Relaxed structures: Pd4AuSn

Films of Pd4AuSn with (110) faces were cut to different thicknesses. Each has the bulk's composition, and bare surfaces. Indices refer to the conventional cell of the ordered crystal (C2/m). The in-plane lattice was held at the bulk's, and all atoms relaxed.

Pd4AuSn (C2/m), relaxed in r2SCAN+D3(BJ)+SOC:
{"group": "C2/m", "cell": {"a": 8.802, "b": 3.923, "c": 5.759, "beta": 107.95}, "sites": [["Au", "2a", 0, 0, 0], ["Pd", "4i", 0.1646, 0.5, 0.334], ["Pd", "4i", 0.1663, 0.5, 0.8311], ["Sn", "2c", 0, 0, 0.5]]}

The (110) surface of Pd4AuSn (C2/m), 3.6 Å film, relaxed in r2SCAN:
6
Lattice="5.8125 -0.0042 0 -1.3664 4.6524 0 0 0 15.3826" pbc="T T F"
Pd 4.34 0.278 6.604
Pd 1.472 0.354 6.578
Sn 1.541 2.967 7.691
Au 4.447 2.965 7.691
Pd 2.976 0.928 8.805
Pd 0.108 1.004 8.779

The (110) surface of Pd4AuSn (C2/m), 3.6 Å film, relaxed in PBEsol:
6
Lattice="5.7433 0 0 -1.3468 4.6168 0 0 0 15.3826" pbc="T T F"
Pd 4.301 0.311 6.604
Pd 1.453 0.365 6.583
Sn 1.525 2.946 7.691
Au 4.396 2.946 7.691
Pd 2.944 0.91 8.8
Pd 0.096 0.964 8.779

The (110) surface of Pd4AuSn (C2/m), 3.6 Å film, relaxed in r2SCAN+D3(BJ)+SOC:
6
Lattice="5.7591 -0.0033 0 -1.3532 4.6242 0 0 0 15.3826" pbc="T T F"
Pd 4.308 0.301 6.585
Pd 1.452 0.377 6.568
Sn 1.527 2.949 7.691
Au 4.407 2.948 7.691
Pd 2.956 0.898 8.815
Pd 0.099 0.973 8.797

The (110) surface of Pd4AuSn (C2/m), 7.1 Å film, relaxed in r2SCAN:
12
Lattice="5.8125 -0.0042 0 -1.3664 4.6524 0 0 0 18.9373" pbc="T T F"
Pd 1.456 0.368 6.643
Pd 4.351 0.243 6.668
Au 4.484 2.84 7.619
Sn 1.535 2.899 7.608
Pd 0.066 0.817 8.947
Pd 2.927 0.899 8.952
Pd 0.156 3.352 9.986
Pd 3.018 3.434 9.99
Sn 1.548 1.351 11.329
Au 4.412 1.406 11.318
Pd 1.627 3.883 12.295
Pd 4.545 4.003 12.269

The (110) surface of Pd4AuSn (C2/m), 7.1 Å film, relaxed in PBEsol:
12
Lattice="5.7433 0 0 -1.3468 4.6168 0 0 0 18.9373" pbc="T T F"
Pd 4.307 0.294 6.667
Pd 1.437 0.386 6.65
Au 4.423 2.849 7.635
Sn 1.527 2.9 7.61
Pd 0.057 0.816 8.937
Pd 2.901 0.89 8.951
Pd 0.149 3.331 9.987
Pd 2.992 3.405 10
Sn 1.522 1.321 11.328
Au 4.369 1.372 11.303
Pd 1.613 3.835 12.287
Pd 4.486 3.927 12.27

The (110) surface of Pd4AuSn (C2/m), 7.1 Å film, relaxed in r2SCAN+D3(BJ)+SOC:
12
Lattice="5.7591 -0.0033 0 -1.3532 4.6242 0 0 0 18.9373" pbc="T T F"
Pd 4.316 0.284 6.635
Pd 1.44 0.397 6.617
Sn 1.526 2.91 7.609
Au 4.439 2.853 7.622
Pd 0.06 0.821 8.931
Pd 2.907 0.892 8.939
Pd 0.148 3.334 9.999
Pd 2.995 3.405 10.006
Sn 1.53 1.315 11.328
Au 4.376 1.369 11.315
Pd 1.616 3.828 12.32
Pd 4.499 3.938 12.302

The (110) surface of Pd4AuSn (C2/m), 10.7 Å film, relaxed in r2SCAN:
18
Lattice="5.8125 -0.0042 0 -1.3664 4.6524 0 0 0 22.492" pbc="T T F"
Pd 4.354 0.249 6.634
Pd 1.465 0.376 6.606
Au 4.489 2.849 7.619
Sn 1.543 2.911 7.625
Pd 0.068 0.8 8.909
Pd 2.949 0.868 8.913
Pd 0.152 3.348 10.039
Pd 3.004 3.382 10.049
Sn 1.542 1.284 11.246
Au 4.449 1.282 11.246
Pd 4.526 3.833 12.443
Pd 1.566 3.872 12.454
Pd 0.135 1.699 13.579
Pd 3.017 1.767 13.583
Sn 0.175 4.309 14.867
Au 3.042 4.366 14.873
Pd 1.62 2.191 15.886
Pd 4.543 2.314 15.858

The (110) surface of Pd4AuSn (C2/m), 10.7 Å film, relaxed in PBEsol:
18
Lattice="5.7433 0 0 -1.3468 4.6168 0 0 0 22.492" pbc="T T F"
Pd 4.311 0.296 6.649
Pd 1.443 0.391 6.628
Sn 1.532 2.908 7.631
Au 4.429 2.856 7.644
Pd 0.059 0.805 8.914
Pd 2.92 0.869 8.922
Pd 0.145 3.335 10.043
Pd 2.979 3.37 10.059
Sn 1.525 1.275 11.246
Au 4.396 1.275 11.246
Pd 1.557 3.832 12.449
Pd 4.467 3.798 12.433
Pd 0.13 1.682 13.57
Pd 2.991 1.746 13.578
Au 3.017 4.311 14.848
Sn 0.17 4.26 14.861
Pd 4.482 2.254 15.843
Pd 1.606 2.159 15.864

The (110) surface of Pd4AuSn (C2/m), 10.7 Å film, relaxed in r2SCAN+D3(BJ)+SOC:
18
Lattice="5.7591 -0.0033 0 -1.3532 4.6242 0 0 0 22.492" pbc="T T F"
Pd 4.319 0.285 6.62
Pd 1.448 0.401 6.597
Sn 1.532 2.915 7.625
Au 4.444 2.858 7.627
Pd 0.063 0.809 8.908
Pd 2.925 0.869 8.912
Pd 0.145 3.337 10.043
Pd 2.983 3.367 10.055
Sn 1.528 1.276 11.246
Au 4.408 1.275 11.246
Pd 1.558 3.839 12.449
Pd 4.48 3.806 12.437
Pd 0.131 1.684 13.58
Pd 2.993 1.743 13.584
Sn 0.171 4.262 14.868
Au 3.018 4.315 14.865
Pd 1.609 2.151 15.895
Pd 4.497 2.264 15.872

The (110) surface of Pd4AuSn (C2/m), 14.2 Å film, relaxed in r2SCAN+D3(BJ)+SOC:
24
Lattice="5.7591 -0.0033 0 -1.3532 4.6242 0 0 0 26.0467" pbc="T T F"
Pd 4.331 0.287 6.624
Pd 1.457 0.402 6.606
Sn 1.548 2.913 7.613
Au 4.458 2.859 7.632
Pd 0.069 0.811 8.916
Pd 2.934 0.871 8.919
Pd 0.153 3.335 10.036
Pd 2.992 3.369 10.049
Sn 1.534 1.272 11.251
Au 4.409 1.276 11.259
Pd 1.579 3.812 12.429
Pd 4.487 3.805 12.425
Pd 0.125 1.692 13.618
Pd 2.976 1.695 13.622
Sn 0.171 4.231 14.796
Au 3.054 4.224 14.788
Pd 4.472 2.131 15.998
Pd 1.551 2.168 16.011
Pd 0.124 0.008 17.128
Pd 2.988 0.068 17.13
Sn 0.156 2.59 18.433
Au 3.006 2.641 18.415
Pd 1.601 0.477 19.441
Pd 4.485 0.589 19.423
